Relaxed structures: BaLa2O4

In BaLa2O4, every La atom was replaced by Ce, Nd or Bi. Each began in the structure of BaLa2O4, and the atoms and the lattice relaxed within its symmetry.

BaLa2O4 (Cmcm), relaxed in PBEsol (VASP):
{"group": "Cmcm", "cell": {"a": 3.6, "b": 11.934, "c": 11.653}, "sites": [["Ba", "4c", 0, 0.1132, 0.75], ["La", "8f", 0, 0.3675, 0.5727], ["O", "4a", 0, 0, 0], ["O", "4c", 0, 0.4601, 0.75], ["O", "8f", 0, 0.2624, 0.1052]]}

BaBi2O4 (Cmcm), unstable to distortion according to a learned potential, relaxed in r2SCAN (VASP):
{"group": "Cmcm", "cell": {"a": 3.544, "b": 11.783, "c": 11.661}, "sites": [["Ba", "4c", 0, 0.1144, 0.75], ["Bi", "8f", 0, 0.368, 0.5734], ["O", "4a", 0, 0, 0], ["O", "4c", 0, 0.4476, 0.75], ["O", "8f", 0, 0.2608, 0.1122]]}
